Relaxed structures: AlGa2N3

In AlGa2N3, a fraction x of the Al atoms was replaced by In. Every composition used one cell of 12 atoms with 2 of these sites, and the atoms and the lattice relaxed.

AlGa2N3 (Fmm2), relaxed in rVV10 (doubtful):
{"group": "Fmm2", "cell": {"a": 6.294, "b": 9.777, "c": 5.468}, "sites": [["Al", "4a", 0, 0, 0.0032], ["Ga", "8c", 0, 0.1668, 0.5031], ["N", "4a", 0, 0, 0.6717], ["N", "8c", 0, 0.163, 0.1595]]}

InGa2N3 (Fmm2), relaxed in rVV10 (doubtful):
{"group": "Fmm2", "cell": {"a": 6.047, "b": 10.373, "c": 5.702}, "sites": [["Ga", "8c", 0, 0.1682, 0.5045], ["In", "4a", 0, 0, 0.0057], ["N", "4a", 0, 0, 0.6334], ["N", "8c", 0, 0.1781, 0.1759]]}
